Trigonal Pb5Hg3S4Se4 from first principles

Pb5Hg3S4Se4 was built from Cd5Hg3S4Se4 (R3m; itself made from CdS by substitution) by replacing Cd by Pb.

Method
Structure relaxed by PBE in the program Quantum ESPRESSO. Relaxed separately: the machine-learned potential PET-OMat-S and r2SCAN (VASP).

Computing times, on virtual CPUs of a shared server
Method | k-points | One run
PBE (Quantum ESPRESSO) | 6×6×6 | 6.5 min on 16 CPUs
r2SCAN (VASP) | 6×6×6 | not given
PET-OMat-S | n/a | under 1 s on 1 CPU
One run is the wall time to compute the 16-atom cell from scratch, at fixed geometry with those k-points, plus any analysis of its bands, orbitals and charges, which differs between methods.

An atom moved by 1.0 Å as the cell relaxed, so its bonds may not be those that it was built with. A machine-learned potential finds that this structure, once disturbed, distorts and gains at least 88 meV per atom. The formation energy's elemental references include the S8 molecule.

Structure
The crystal is trigonal, R3m (No. 160, hexagonal axes), with a = 4.370 Å, c = 99.413 Å. Its sites are S 3a (0, 0, 0.2145), 3a (0, 0, 0.4769), 3a (0, 0, 0.1001), 3a (0, 0, 0.7229); Se 3a (0, 0, 0.9646), 3a (0, 0, 0.5839), 3a (0, 0, 0.8462), 3a (0, 0, 0.3448); Pb 3a (0, 0, 0.9969), 3a (0, 0, 0.6167), 3a (0, 0, 0.1314), 3a (0, 0, 0.7541), 3a (0, 0, 0.3769); Hg 3a (0, 0, 0.2414), 3a (0, 0, 0.8745), 3a (0, 0, 0.5043).

Properties
Formation energy (eV/atom): PBE gives −0.303, PET-OMat-S gives −0.308
Volume per atom (Å³): PBE gives 34.25, PET-OMat-S gives 34.24, r2SCAN gives 33.32

It has no band gap in PBE.

Stability
At 0 K, PET-OMat-S finds a vibration that is very soft or unstable.